Relaxed structures: Cd5MnSe2Te4

In Cd5MnSe2Te4, every Cd atom was replaced by Mg, Zn or Hg. Each began in the structure of Cd5MnSe2Te4, and the atoms and the lattice relaxed within its symmetry.

Mg5MnSe2Te4 (Cm), held on the lattice of Cd5MnSe2Te4, spin-polarized, relaxed in PBE (VASP):
{"group": "Cm", "cell": {"a": 7.851, "b": 13.645, "c": 7.431, "beta": 90.1}, "sites": [["Mg", "2a", 0.1466, 0.5, 0.983], ["Mg", "4b", 0.1767, 0.1567, 0.0099], ["Mg", "4b", 0.3236, 0.3424, 0.5091], ["Mn", "2a", 0.351, 0, 0.4833], ["Se", "2a", 0.1554, 0.5, 0.6226], ["Se", "2a", 0.3394, 0, 0.1314], ["Te", "4b", 0.1738, 0.1603, 0.6225], ["Te", "4b", 0.3298, 0.3361, 0.1234]]}
